Relaxed structures: Ag

In pure Ag, a fraction x of the Ag atoms was replaced by Fe. Every composition used one cell of 4 atoms, and the atoms and the lattice relaxed.

FeAg (P4/mmm), spin-polarized, relaxed in PBE (SIESTA):
{"group": "P4/mmm", "cell": {"a": 2.725, "c": 4.103}, "sites": [["Ag", "1d", 0.5, 0.5, 0.5], ["Fe", "1a", 0, 0, 0]]}
